Relaxed structures from a DFT study of interstitial Ta in Si (Fd-3m)

They can include metastable forms and reference structures, such as a clean host or a free molecule. Learned potentials proposed many of the starting structures, and made any amorphous part.

A periodic cell (Si54Ta, charge +3), relaxed in r2SCAN:
55
Lattice="8.1665 -8.1665 0 8.1665 0 8.1665 0 -8.1665 8.1665" pbc="T T T"
Si 7.47 -6.131 2.045
Si 4.753 -3.415 2.045
Si 1.977 -0.739 2.012
Si 6.122 -7.483 3.408
Si 3.404 -4.767 3.408
Si 8.842 -10.213 3.455
Si 7.476 -8.833 4.765
Si 4.762 -6.127 4.752
Si 10.155 -6.122 4.79
Si 2.055 -3.413 4.764
Si 7.472 -3.417 4.763
Si 4.765 -0.739 4.789
Si 3.409 -7.479 6.115
Si 6.115 -4.774 6.115
Si 8.858 -12.91 6.157
Si 6.146 -10.195 6.159
Si 11.55 -10.216 6.161
Si 8.842 -7.505 6.16
Si 7.49 -11.566 7.496
Si 10.195 -8.861 7.504
Si 4.757 -8.835 7.468
Si 2.056 -6.129 7.468
Si 7.473 -6.119 7.468
Si 12.92 -6.138 7.5
Si 4.772 -3.415 7.469
Si 10.125 -3.339 7.575
Si 7.555 -0.762 7.577
Si 6.126 -12.924 8.842
Si 11.545 -12.906 8.821
Si 6.15 -7.516 8.82
Si 11.556 -7.504 8.847
Si 8.86 -15.608 8.853
Si 3.441 -10.194 8.854
Si 8.841 -10.216 8.864
Si 14.253 -10.232 8.866
Si 8.825 -4.807 8.864
Si 4.764 -6.129 10.069
Si 10.206 -11.567 10.201
Si 7.487 -8.853 10.201
Si 12.94 -8.834 10.21
Si 10.224 -6.119 10.21
Si 7.528 -3.366 10.196
Si 11.564 -15.67 11.43
Si 14.29 -12.919 11.486
Si 11.55 -10.191 11.541
Si 8.859 -7.504 11.542
Si 8.844 -12.921 11.553
Si 6.133 -10.215 11.552
Si 12.915 -11.467 12.943
Si 10.219 -8.834 12.926
Si 7.578 -6.143 12.945
Ta 12.924 -14.297 12.969
Si 8.847 -10.208 14.24
Si 14.429 -15.746 14.32
Si 11.489 -12.78 14.318

A periodic cell (Si54Ta, charge +3, net moment 2 μB), relaxed in r2SCAN:
55
Lattice="8.1665 -8.1665 0 8.1665 0 8.1665 0 -8.1665 8.1665" pbc="T T T"
Si 7.472 -6.13 2.045
Si 4.758 -3.416 2.045
Si 1.993 -0.725 2.006
Si 8.847 -10.209 3.442
Si 6.12 -7.483 3.404
Si 3.406 -4.769 3.404
Si 7.474 -8.838 4.757
Si 4.764 -6.125 4.753
Si 10.125 -6.11 4.771
Si 2.052 -3.413 4.756
Si 7.477 -3.412 4.768
Si 4.776 -0.765 4.768
Si 8.86 -12.908 6.149
Si 6.146 -10.196 6.15
Si 3.412 -7.477 6.117
Si 8.832 -7.512 6.15
Si 6.117 -4.773 6.116
Si 11.545 -10.223 6.151
Si 7.495 -11.561 7.49
Si 10.195 -8.86 7.492
Si 4.76 -8.835 7.469
Si 2.055 -6.127 7.469
Si 7.472 -6.122 7.469
Si 12.927 -6.126 7.521
Si 4.768 -3.416 7.469
Si 10.143 -3.337 7.581
Si 7.551 -0.744 7.58
Si 6.138 -12.916 8.844
Si 11.546 -12.907 8.835
Si 6.147 -7.511 8.835
Si 11.551 -7.505 8.844
Si 8.863 -15.607 8.855
Si 3.447 -10.192 8.857
Si 8.845 -10.211 8.858
Si 14.248 -10.223 8.856
Si 8.832 -4.809 8.855
Si 4.764 -6.125 10.114
Si 10.202 -11.564 10.201
Si 7.491 -8.854 10.201
Si 12.935 -8.835 10.212
Si 10.221 -6.122 10.212
Si 7.535 -3.356 10.169
Si 11.531 -15.697 11.486
Si 8.83 -12.907 11.547
Si 14.333 -12.887 11.488
Si 6.148 -10.227 11.547
Si 11.545 -10.193 11.548
Si 8.863 -7.512 11.548
Si 12.918 -11.489 12.934
Si 10.219 -8.837 12.935
Si 7.568 -6.139 12.935
Ta 12.929 -14.292 12.977
Si 14.41 -15.772 14.313
Si 11.453 -12.808 14.315
Si 8.848 -10.207 14.255

A periodic cell (Si54Ta, charge +1), relaxed in r2SCAN with forces of up to 0.10 eV/Å left:
55
Lattice="8.1665 -8.1665 0 8.1665 0 8.1665 0 -8.1665 8.1665" pbc="T T T"
Si 7.47 -6.112 2.04
Si 4.775 -3.416 2.042
Si 2.021 -0.688 2.062
Si 8.843 -10.212 3.44
Si 6.119 -7.481 3.401
Si 3.406 -4.77 3.4
Si 7.474 -8.84 4.763
Si 4.764 -6.124 4.76
Si 10.142 -6.054 4.777
Si 2.051 -3.414 4.763
Si 7.498 -3.397 4.77
Si 4.821 -0.765 4.764
Si 8.849 -12.93 6.128
Si 6.121 -10.206 6.131
Si 11.567 -10.216 6.131
Si 3.402 -7.486 6.122
Si 8.847 -7.489 6.123
Si 6.128 -4.764 6.121
Si 12.92 -6.115 7.425
Si 7.483 -11.571 7.466
Si 4.761 -8.842 7.476
Si 10.211 -8.847 7.466
Si 2.046 -6.124 7.473
Si 7.485 -6.128 7.47
Si 4.766 -3.409 7.474
Si 10.155 -3.345 7.617
Si 7.525 -0.723 7.61
Si 6.116 -12.933 8.816
Si 11.553 -12.914 8.832
Si 8.848 -10.21 8.823
Si 6.145 -7.505 8.829
Si 11.576 -7.483 8.816
Si 8.871 -15.613 8.883
Si 3.437 -10.175 8.892
Si 14.254 -10.237 8.886
Si 8.819 -4.802 8.883
Si 4.765 -6.128 10.098
Si 10.201 -11.559 10.18
Si 7.498 -8.86 10.178
Si 12.918 -8.834 10.209
Si 10.222 -6.138 10.205
Si 7.497 -3.396 10.221
Si 11.58 -15.672 11.515
Si 8.838 -12.896 11.547
Si 14.293 -12.932 11.523
Si 6.164 -10.226 11.546
Si 8.861 -7.525 11.546
Si 11.535 -10.198 11.552
Si 12.874 -11.499 12.939
Si 10.201 -8.854 12.938
Si 7.565 -6.186 12.935
Ta 12.926 -14.292 12.984
Si 14.448 -15.815 14.275
Si 11.405 -12.759 14.294
Si 8.843 -10.203 14.311

A periodic cell (Si54Ta, charge +1, net moment 2 μB), relaxed in r2SCAN:
55
Lattice="8.1665 -8.1665 0 8.1665 0 8.1665 0 -8.1665 8.1665" pbc="T T T"
Si 7.48 -6.121 2.046
Si 4.767 -3.408 2.048
Si 1.997 -0.723 2.01
Si 8.84 -10.214 3.435
Si 6.127 -7.487 3.409
Si 3.401 -4.763 3.409
Si 7.484 -8.842 4.771
Si 4.762 -6.127 4.756
Si 10.174 -6.115 4.765
Si 2.047 -3.404 4.769
Si 7.481 -3.408 4.754
Si 4.772 -0.713 4.767
Si 8.85 -12.922 6.143
Si 6.132 -10.204 6.145
Si 11.567 -10.207 6.143
Si 3.402 -7.487 6.121
Si 8.849 -7.489 6.142
Si 6.121 -4.767 6.118
Si 7.487 -11.568 7.487
Si 10.206 -8.85 7.488
Si 4.762 -8.843 7.477
Si 2.046 -6.126 7.475
Si 7.479 -6.124 7.474
Si 12.93 -6.13 7.517
Si 4.767 -3.409 7.475
Si 10.156 -3.366 7.541
Si 7.527 -0.737 7.542
Si 6.13 -12.923 8.85
Si 11.552 -12.916 8.833
Si 8.845 -10.21 8.848
Si 6.139 -7.505 8.833
Si 11.56 -7.496 8.85
Si 8.849 -15.626 8.853
Si 3.429 -10.207 8.854
Si 14.263 -10.222 8.866
Si 8.834 -4.795 8.862
Si 4.758 -6.133 10.11
Si 10.205 -11.563 10.194
Si 7.49 -8.852 10.195
Si 12.927 -8.839 10.212
Si 10.216 -6.129 10.212
Si 7.508 -3.385 10.194
Si 11.533 -15.691 11.459
Si 14.31 -12.904 11.506
Si 8.85 -12.916 11.559
Si 6.136 -10.205 11.562
Si 11.552 -10.201 11.554
Si 8.852 -7.505 11.554
Ta 12.93 -14.292 12.929
Si 12.909 -11.492 12.932
Si 10.21 -8.845 12.922
Si 7.557 -6.151 12.935
Si 11.512 -12.827 14.347
Si 8.846 -10.212 14.266
Si 14.391 -15.718 14.352

A periodic cell (Si54Ta, charge -1), relaxed in r2SCAN with forces of up to 0.10 eV/Å left:
55
Lattice="8.1665 -8.1665 0 8.1665 0 8.1665 0 -8.1665 8.1665" pbc="T T T"
Si 7.485 -6.111 2.042
Si 4.777 -3.4 2.048
Si 2.024 -0.697 2.033
Si 8.842 -10.212 3.427
Si 6.127 -7.486 3.406
Si 3.4 -4.762 3.408
Si 10.173 -6.09 4.735
Si 7.488 -3.402 4.747
Si 4.79 -0.711 4.736
Si 7.484 -8.846 4.777
Si 4.763 -6.126 4.765
Si 2.042 -3.404 4.778
Si 8.834 -12.94 6.132
Si 6.114 -10.223 6.128
Si 11.58 -10.193 6.126
Si 3.398 -7.493 6.127
Si 8.862 -7.473 6.124
Si 6.129 -4.761 6.127
Si 7.485 -11.569 7.482
Si 4.769 -8.851 7.48
Si 10.216 -8.838 7.479
Si 2.04 -6.122 7.48
Si 7.486 -6.133 7.48
Si 12.946 -6.118 7.531
Si 4.755 -3.404 7.479
Si 10.179 -3.382 7.522
Si 7.509 -0.717 7.515
Si 11.562 -12.929 8.846
Si 8.85 -10.204 8.835
Si 6.128 -7.495 8.845
Si 11.57 -7.482 8.847
Si 8.847 -15.639 8.856
Si 6.13 -12.922 8.851
Si 3.419 -10.206 8.861
Si 14.268 -10.216 8.86
Si 8.838 -4.785 8.863
Si 4.763 -6.128 10.144
Si 10.204 -11.561 10.184
Si 7.493 -8.853 10.187
Si 12.917 -8.845 10.21
Si 10.206 -6.138 10.214
Si 7.491 -3.393 10.201
Si 11.53 -15.688 11.506
Si 14.325 -12.911 11.513
Si 8.851 -12.911 11.559
Si 6.143 -10.2 11.566
Si 11.554 -10.216 11.565
Si 8.841 -7.506 11.569
Ta 12.93 -14.29 12.919
Si 12.905 -11.536 12.912
Si 10.207 -8.853 12.917
Si 7.524 -6.15 12.915
Si 8.848 -10.215 14.276
Si 14.347 -15.706 14.372
Si 11.513 -12.87 14.363

A periodic cell (Si54Ta, charge -1, net moment 2 μB), relaxed in r2SCAN with forces of up to 0.11 eV/Å left:
55
Lattice="8.1665 -8.1665 0 8.1665 0 8.1665 0 -8.1665 8.1665" pbc="T T T"
Si 7.479 -6.116 2.026
Si 4.769 -3.407 2.028
Si 2.027 -0.689 2.031
Si 8.844 -10.21 3.416
Si 6.126 -7.487 3.398
Si 3.4 -4.764 3.398
Si 7.481 -8.846 4.765
Si 4.763 -6.126 4.755
Si 10.167 -6.084 4.769
Si 2.043 -3.406 4.766
Si 7.491 -3.401 4.752
Si 4.799 -0.73 4.766
Si 8.84 -12.933 6.131
Si 6.12 -10.214 6.133
Si 11.571 -10.205 6.131
Si 3.399 -7.489 6.125
Si 8.854 -7.486 6.126
Si 6.128 -4.763 6.124
Si 12.932 -6.119 7.442
Si 7.48 -11.574 7.481
Si 4.764 -8.845 7.482
Si 10.215 -8.841 7.48
Si 2.045 -6.122 7.481
Si 7.483 -6.132 7.48
Si 4.762 -3.407 7.481
Si 10.161 -3.358 7.533
Si 7.529 -0.725 7.53
Si 6.107 -12.943 8.827
Si 11.567 -12.928 8.85
Si 8.848 -10.209 8.841
Si 6.127 -7.493 8.85
Si 11.589 -7.471 8.825
Si 8.852 -15.634 8.862
Si 3.417 -10.201 8.865
Si 14.277 -10.218 8.862
Si 8.837 -4.783 8.861
Si 10.206 -11.565 10.192
Si 7.489 -8.853 10.192
Si 12.924 -8.843 10.195
Si 4.766 -6.125 10.151
Si 10.213 -6.134 10.194
Si 7.496 -3.396 10.194
Si 11.539 -15.694 11.53
Si 14.323 -12.896 11.537
Si 8.847 -12.918 11.561
Si 6.137 -10.213 11.562
Si 11.558 -10.207 11.564
Si 8.846 -7.5 11.563
Ta 12.931 -14.291 12.944
Si 12.899 -11.524 12.938
Si 10.203 -8.851 12.92
Si 7.531 -6.159 12.938
Si 8.846 -10.209 14.287
Si 14.385 -15.753 14.367
Si 11.473 -12.825 14.369

A periodic cell (Si54Ta, net moment 1 μB), relaxed in r2SCAN with forces of up to 0.10 eV/Å left:
55
Lattice="8.1665 -8.1665 0 8.1665 0 8.1665 0 -8.1665 8.1665" pbc="T T T"
Si 7.479 -6.11 2.045
Si 4.776 -3.409 2.045
Si 2.022 -0.694 2.041
Si 8.842 -10.211 3.431
Si 6.125 -7.486 3.406
Si 3.403 -4.766 3.405
Si 7.48 -8.844 4.772
Si 4.763 -6.126 4.762
Si 10.162 -6.075 4.76
Si 2.044 -3.408 4.77
Si 7.493 -3.398 4.758
Si 4.807 -0.737 4.752
Si 8.842 -12.937 6.129
Si 6.117 -10.215 6.131
Si 11.575 -10.206 6.128
Si 3.399 -7.489 6.124
Si 8.854 -7.481 6.126
Si 6.128 -4.761 6.122
Si 7.484 -11.572 7.473
Si 4.764 -8.846 7.479
Si 10.213 -8.845 7.471
Si 2.043 -6.123 7.478
Si 7.484 -6.129 7.475
Si 12.929 -6.116 7.478
Si 4.763 -3.406 7.478
Si 10.167 -3.362 7.56
Si 7.516 -0.716 7.56
Si 6.123 -12.929 8.834
Si 11.557 -12.919 8.838
Si 8.849 -10.208 8.831
Si 6.137 -7.5 8.838
Si 11.573 -7.486 8.833
Si 8.857 -15.624 8.871
Si 3.428 -10.194 8.874
Si 14.262 -10.223 8.874
Si 8.833 -4.794 8.87
Si 4.764 -6.127 10.117
Si 10.203 -11.56 10.185
Si 7.495 -8.857 10.184
Si 12.916 -8.841 10.213
Si 10.216 -6.139 10.211
Si 7.498 -3.395 10.204
Si 11.554 -15.683 11.507
Si 14.309 -12.913 11.515
Si 8.847 -12.903 11.559
Si 6.153 -10.214 11.557
Si 11.543 -10.208 11.563
Si 8.849 -7.515 11.559
Ta 12.93 -14.292 12.933
Si 12.891 -11.521 12.927
Si 10.202 -8.853 12.927
Si 7.54 -6.168 12.925
Si 14.389 -15.756 14.327
Si 11.469 -12.825 14.338
Si 8.842 -10.205 14.294

A periodic cell (Si54Ta, charge +2, net moment 3 μB), relaxed in r2SCAN:
55
Lattice="8.1665 -8.1665 0 8.1665 0 8.1665 0 -8.1665 8.1665" pbc="T T T"
Si 7.48 -6.127 2.047
Si 4.762 -3.408 2.047
Si 1.991 -0.731 1.988
Si 8.847 -10.209 3.436
Si 6.123 -7.485 3.407
Si 3.405 -4.766 3.407
Si 7.478 -8.842 4.761
Si 4.764 -6.125 4.754
Si 10.143 -6.124 4.758
Si 2.048 -3.41 4.76
Si 7.478 -3.41 4.759
Si 4.763 -0.743 4.758
Si 8.856 -12.914 6.149
Si 6.141 -10.201 6.149
Si 11.551 -10.219 6.148
Si 3.408 -7.482 6.119
Si 8.835 -7.504 6.149
Si 6.119 -4.768 6.118
Si 7.492 -11.564 7.493
Si 10.202 -8.853 7.491
Si 4.761 -8.838 7.473
Si 2.052 -6.129 7.473
Si 7.474 -6.121 7.474
Si 4.766 -3.414 7.474
Si 10.157 -3.353 7.533
Si 7.535 -0.732 7.534
Si 12.931 -6.125 7.561
Si 8.848 -15.62 8.847
Si 11.55 -12.914 8.841
Si 3.436 -10.208 8.846
Si 14.257 -10.211 8.847
Si 6.142 -7.505 8.84
Si 8.845 -4.798 8.846
Si 6.144 -12.912 8.862
Si 8.847 -10.208 8.854
Si 11.548 -7.506 8.864
Si 4.764 -6.125 10.139
Si 10.202 -11.564 10.2
Si 7.49 -8.853 10.201
Si 12.932 -8.842 10.215
Si 10.213 -6.123 10.215
Si 7.537 -3.353 10.153
Si 11.503 -15.717 11.487
Si 14.358 -12.866 11.487
Si 8.839 -12.913 11.556
Si 6.141 -10.215 11.557
Si 11.55 -10.202 11.556
Si 8.854 -7.506 11.556
Ta 12.931 -14.291 12.931
Si 12.931 -11.507 12.924
Si 10.216 -8.84 12.927
Si 7.55 -6.126 12.924
Si 8.846 -10.209 14.256
Si 14.362 -15.722 14.361
Si 11.502 -12.859 14.36

A periodic cell (Si128Ta, charge +1), relaxed in r2SCAN:
129
Lattice="10.8887 -10.8887 0 10.8887 0 10.8887 0 -10.8887 10.8887" pbc="T T T"
Si 10.194 -8.846 2.037
Si 7.493 -6.142 2.038
Si 4.763 -3.383 2.065
Si 2.058 -0.685 2.059
Si 11.572 -12.933 3.408
Si 8.844 -10.206 3.405
Si 6.13 -7.491 3.403
Si 3.407 -4.769 3.407
Si 10.209 -11.569 4.761
Si 7.487 -8.848 4.768
Si 12.916 -8.841 4.757
Si 4.769 -6.13 4.763
Si 10.215 -6.126 4.77
Si 2.046 -3.407 4.764
Si 7.499 -3.423 4.753
Si 4.727 -0.713 4.757
Si 8.844 -12.926 6.122
Si 6.126 -10.212 6.125
Si 11.564 -10.204 6.123
Si 3.411 -7.497 6.12
Si 8.851 -7.486 6.125
Si 6.135 -4.773 6.121
Si 11.586 -15.641 6.151
Si 14.28 -12.948 6.152
Si 10.208 -14.278 7.485
Si 7.486 -11.569 7.488
Si 12.918 -11.569 7.485
Si 4.77 -8.851 7.487
Si 10.207 -8.847 7.488
Si 15.591 -8.799 7.516
Si 2.061 -6.13 7.484
Si 7.49 -6.131 7.488
Si 12.933 -6.126 7.486
Si 4.768 -3.424 7.485
Si 10.215 -3.408 7.487
Si 7.531 -0.772 7.503
Si 8.858 -15.644 8.848
Si 6.125 -12.931 8.845
Si 3.407 -10.213 8.843
Si 8.851 -10.213 8.847
Si 14.284 -10.219 8.848
Si 6.126 -7.487 8.848
Si 11.571 -7.486 8.844
Si 8.853 -4.768 8.843
Si 11.588 -18.365 8.851
Si 14.294 -15.657 8.852
Si 17.004 -12.952 8.851
Si 11.571 -12.931 8.852
Si 10.209 -17.017 10.193
Si 7.488 -14.288 10.204
Si 12.932 -14.294 10.206
Si 4.767 -11.57 10.209
Si 10.211 -11.572 10.208
Si 15.657 -11.571 10.192
Si 7.489 -8.85 10.202
Si 2.052 -8.849 10.204
Si 12.928 -8.849 10.203
Si 18.368 -8.841 10.152
Si 4.767 -6.128 10.209
Si 10.211 -6.128 10.208
Si 7.489 -3.415 10.204
Si 12.93 -3.401 10.218
Si 15.592 -6.064 10.331
Si 10.256 -0.73 10.313
Si 8.842 -18.382 11.532
Si 17.02 -10.205 11.533
Si 11.6 -21.076 11.601
Si 14.288 -18.371 11.566
Si 11.567 -15.658 11.554
Si 17.011 -15.651 11.566
Si 6.149 -15.62 11.609
Si 19.715 -12.962 11.602
Si 3.408 -12.928 11.571
Si 8.855 -12.939 11.563
Si 14.297 -12.929 11.553
Si 6.131 -10.209 11.566
Si 11.58 -10.217 11.562
Si 8.85 -7.493 11.565
Si 14.261 -7.512 11.609
Si 11.569 -4.77 11.57
Si 12.924 -17.012 12.922
Si 10.213 -14.302 12.921
Si 15.651 -14.286 12.921
Si 7.494 -11.577 12.918
Si 12.941 -11.577 12.921
Si 18.373 -11.556 12.926
Si 10.218 -8.855 12.917
Si 15.67 -8.855 12.928
Si 4.764 -8.846 12.917
Si 7.487 -6.126 12.916
Si 10.214 -3.42 12.947
Si 12.912 -6.125 12.954
Si 14.295 -21.077 14.295
Si 11.559 -18.369 14.28
Si 16.994 -18.355 14.268
Si 8.861 -15.67 14.28
Si 19.716 -15.656 14.295
Si 14.287 -15.647 14.276
Si 6.148 -12.925 14.303
Si 11.582 -12.944 14.275
Si 17.007 -12.921 14.28
Si 8.876 -10.236 14.267
Si 14.308 -10.223 14.279
Si 11.564 -7.509 14.303
Si 7.489 -8.853 15.542
Si 15.643 -17.004 15.635
Si 18.368 -14.278 15.645
Si 10.227 -11.589 15.632
Si 12.951 -8.861 15.64
Si 10.241 -6.088 15.645
Si 12.935 -14.295 15.651
Si 15.654 -11.576 15.658
Si 17.005 -21.135 16.945
Si 19.769 -18.361 16.946
Si 14.283 -18.359 16.991
Si 11.577 -15.652 17.016
Si 16.997 -15.643 16.99
Si 8.875 -12.954 16.984
Si 14.292 -12.938 17.016
Si 11.592 -10.235 16.983
Ta 18.375 -19.737 18.423
Si 18.328 -16.952 18.402
Si 15.654 -14.293 18.375
Si 12.935 -11.575 18.374
Si 10.299 -8.893 18.392
Si 19.895 -21.255 19.705
Si 16.853 -18.214 19.742
Si 14.289 -15.649 19.736
Si 11.572 -12.932 19.735

A periodic cell (Si128Ta, charge -1), relaxed in r2SCAN:
129
Lattice="10.8887 -10.8887 0 10.8887 0 10.8887 0 -10.8887 10.8887" pbc="T T T"
Si 10.204 -8.84 2.043
Si 7.495 -6.13 2.043
Si 4.769 -3.402 2.049
Si 2.043 -0.675 2.048
Si 11.571 -12.933 3.406
Si 8.848 -10.209 3.403
Si 6.125 -7.486 3.403
Si 3.4 -4.762 3.407
Si 4.732 -0.713 4.74
Si 10.21 -11.571 4.767
Si 7.486 -8.848 4.765
Si 12.929 -8.837 4.768
Si 4.763 -6.124 4.767
Si 10.21 -6.123 4.763
Si 2.041 -3.404 4.776
Si 7.498 -3.404 4.769
Si 11.575 -15.647 6.15
Si 8.845 -12.933 6.127
Si 14.285 -12.938 6.148
Si 6.124 -10.21 6.125
Si 11.572 -10.206 6.128
Si 3.4 -7.489 6.128
Si 8.848 -7.485 6.126
Si 6.127 -4.761 6.128
Si 10.206 -14.286 7.498
Si 7.485 -11.57 7.49
Si 12.926 -11.567 7.497
Si 4.764 -8.85 7.49
Si 10.209 -8.846 7.49
Si 15.609 -8.847 7.488
Si 2.047 -6.129 7.499
Si 7.488 -6.124 7.49
Si 12.932 -6.128 7.478
Si 4.767 -3.407 7.499
Si 10.206 -3.401 7.479
Si 7.487 -0.722 7.489
Si 6.125 -12.937 8.849
Si 3.397 -10.209 8.848
Si 11.574 -7.486 8.849
Si 8.847 -4.759 8.849
Si 11.564 -18.369 8.853
Si 8.854 -15.657 8.852
Si 14.292 -15.651 8.852
Si 11.571 -12.93 8.852
Si 17.008 -12.926 8.852
Si 8.849 -10.21 8.851
Si 14.295 -10.215 8.852
Si 6.123 -7.485 8.851
Si 10.208 -17.014 10.211
Si 7.497 -14.294 10.207
Si 12.932 -14.29 10.212
Si 4.764 -11.57 10.21
Si 10.211 -11.572 10.212
Si 15.655 -11.567 10.208
Si 12.932 -8.857 10.207
Si 2.04 -8.838 10.206
Si 7.486 -8.848 10.211
Si 4.762 -6.123 10.212
Si 10.209 -6.125 10.21
Si 15.625 -6.1 10.244
Si 7.478 -3.402 10.207
Si 12.932 -3.404 10.207
Si 10.236 -0.711 10.243
Si 18.377 -8.849 10.251
Si 11.577 -21.083 11.578
Si 8.851 -18.371 11.564
Si 14.289 -18.374 11.569
Si 11.567 -15.655 11.563
Si 6.139 -15.645 11.579
Si 17.011 -15.649 11.568
Si 3.403 -12.93 11.574
Si 8.849 -12.933 11.569
Si 14.297 -12.925 11.562
Si 19.721 -12.939 11.58
Si 6.125 -10.208 11.575
Si 11.572 -10.211 11.568
Si 17.01 -10.212 11.564
Si 8.847 -7.487 11.574
Si 14.282 -7.501 11.581
Si 11.569 -4.764 11.574
Si 12.927 -17.012 12.928
Si 10.212 -14.296 12.929
Si 15.65 -14.287 12.928
Si 7.499 -11.567 12.93
Si 12.935 -11.572 12.929
Si 18.367 -11.564 12.932
Si 10.207 -8.861 12.928
Si 15.658 -8.855 12.932
Si 4.767 -8.835 12.93
Si 7.473 -6.127 12.928
Si 12.927 -6.131 12.938
Si 10.202 -3.406 12.937
Si 14.289 -21.079 14.289
Si 11.568 -18.375 14.29
Si 17.008 -18.368 14.299
Si 8.847 -15.653 14.291
Si 14.291 -15.652 14.287
Si 19.716 -15.65 14.29
Si 6.143 -12.933 14.29
Si 11.57 -12.93 14.288
Si 17.013 -12.928 14.289
Si 8.854 -10.215 14.299
Si 14.294 -10.209 14.29
Si 11.571 -7.506 14.291
Si 15.645 -17.008 15.648
Si 12.93 -14.292 15.649
Si 7.486 -8.849 15.61
Si 10.24 -6.093 15.628
Si 18.363 -14.288 15.656
Si 10.215 -11.576 15.65
Si 15.651 -11.572 15.652
Si 12.934 -8.86 15.657
Si 16.957 -21.153 16.957
Si 14.299 -18.371 17.01
Si 19.793 -18.319 16.957
Si 11.569 -15.652 17.015
Si 17.01 -15.661 17.008
Si 8.851 -12.922 17.012
Si 14.291 -12.932 17.015
Si 11.561 -10.212 17.01
Ta 18.376 -19.736 18.375
Si 18.372 -16.969 18.379
Si 15.656 -14.294 18.365
Si 12.929 -11.567 18.365
Si 10.25 -8.849 18.379
Si 14.288 -15.649 19.724
Si 11.576 -12.936 19.725
Si 19.794 -21.154 19.797
Si 16.956 -18.315 19.791

A periodic cell (Si128Ta, net moment 1 μB), relaxed in r2SCAN with forces of up to 0.12 eV/Å left:
129
Lattice="10.8887 -10.8887 0 10.8887 0 10.8887 0 -10.8887 10.8887" pbc="T T T"
Si 10.202 -8.838 2.04
Si 7.495 -6.134 2.038
Si 2.041 -0.68 2.044
Si 4.763 -3.397 2.051
Si 11.565 -12.927 3.406
Si 8.843 -10.206 3.396
Si 6.128 -7.491 3.396
Si 3.407 -4.769 3.407
Si 4.724 -0.711 4.737
Si 10.203 -11.565 4.764
Si 7.486 -8.848 4.764
Si 12.925 -8.839 4.765
Si 4.77 -6.131 4.765
Si 10.208 -6.126 4.764
Si 2.042 -3.403 4.762
Si 7.495 -3.412 4.761
Si 11.579 -15.643 6.141
Si 8.845 -12.932 6.124
Si 14.281 -12.941 6.142
Si 6.124 -10.209 6.124
Si 11.57 -10.208 6.124
Si 3.402 -7.489 6.123
Si 8.847 -7.487 6.124
Si 6.127 -4.764 6.124
Si 10.205 -14.289 7.492
Si 7.487 -11.569 7.485
Si 12.927 -11.567 7.493
Si 4.765 -8.848 7.486
Si 10.207 -8.849 7.486
Si 15.621 -8.823 7.508
Si 2.047 -6.127 7.491
Si 7.485 -6.127 7.486
Si 12.927 -6.129 7.482
Si 4.765 -3.408 7.492
Si 10.209 -3.41 7.481
Si 7.499 -0.755 7.494
Si 8.853 -15.66 8.848
Si 14.293 -15.654 8.844
Si 6.126 -12.931 8.844
Si 11.569 -12.93 8.846
Si 3.402 -10.208 8.844
Si 8.848 -10.21 8.847
Si 14.298 -10.215 8.848
Si 6.124 -7.486 8.847
Si 11.57 -7.489 8.845
Si 8.846 -4.765 8.844
Si 11.576 -18.364 8.853
Si 17.003 -12.937 8.854
Si 10.215 -17.011 10.207
Si 7.493 -14.291 10.201
Si 12.931 -14.293 10.203
Si 4.766 -11.568 10.207
Si 10.21 -11.571 10.208
Si 15.648 -11.578 10.207
Si 12.93 -8.855 10.201
Si 2.045 -8.842 10.205
Si 7.486 -8.848 10.206
Si 18.36 -8.836 10.212
Si 4.763 -6.125 10.207
Si 10.207 -6.128 10.207
Si 7.48 -3.408 10.205
Si 12.924 -3.397 10.213
Si 15.595 -6.068 10.274
Si 10.239 -0.713 10.258
Si 8.849 -18.374 11.548
Si 17.01 -10.212 11.548
Si 11.58 -21.078 11.581
Si 14.291 -18.374 11.564
Si 11.571 -15.652 11.564
Si 17.012 -15.653 11.565
Si 6.143 -15.634 11.587
Si 3.405 -12.927 11.569
Si 8.849 -12.933 11.563
Si 14.289 -12.934 11.563
Si 19.716 -12.942 11.581
Si 6.127 -10.208 11.568
Si 11.572 -10.21 11.563
Si 8.846 -7.489 11.569
Si 14.273 -7.505 11.587
Si 11.565 -4.767 11.569
Si 12.929 -17.014 12.925
Si 10.209 -14.294 12.925
Si 15.651 -14.292 12.925
Si 7.492 -11.572 12.924
Si 12.933 -11.572 12.924
Si 18.364 -11.564 12.929
Si 10.211 -8.854 12.924
Si 15.66 -8.858 12.926
Si 4.762 -8.842 12.923
Si 7.481 -6.125 12.924
Si 12.924 -6.124 12.939
Si 10.207 -3.402 12.932
Si 14.282 -21.08 14.283
Si 11.567 -18.371 14.288
Si 17 -18.362 14.278
Si 8.851 -15.658 14.284
Si 14.288 -15.651 14.283
Si 19.719 -15.643 14.283
Si 6.14 -12.933 14.291
Si 11.574 -12.935 14.281
Si 17.008 -12.929 14.287
Si 8.863 -10.225 14.28
Si 14.296 -10.213 14.283
Si 11.571 -7.501 14.291
Si 15.647 -17.009 15.643
Si 12.931 -14.293 15.649
Si 10.219 -11.581 15.642
Si 12.938 -8.857 15.648
Si 7.485 -8.849 15.57
Si 10.239 -6.085 15.626
Si 18.366 -14.287 15.653
Si 15.652 -11.57 15.652
Si 16.987 -21.159 16.943
Si 19.797 -18.347 16.942
Si 14.295 -18.366 17.006
Si 11.572 -15.655 17.009
Si 17.004 -15.657 17.005
Si 8.864 -12.941 16.997
Si 14.293 -12.933 17.009
Si 11.579 -10.225 16.996
Ta 18.372 -19.734 18.378
Si 18.349 -16.983 18.395
Si 15.655 -14.289 18.37
Si 12.935 -11.571 18.37
Si 10.283 -8.861 18.381
Si 19.823 -21.182 19.744
Si 14.275 -15.637 19.723
Si 11.571 -12.933 19.724
Si 16.915 -18.278 19.8
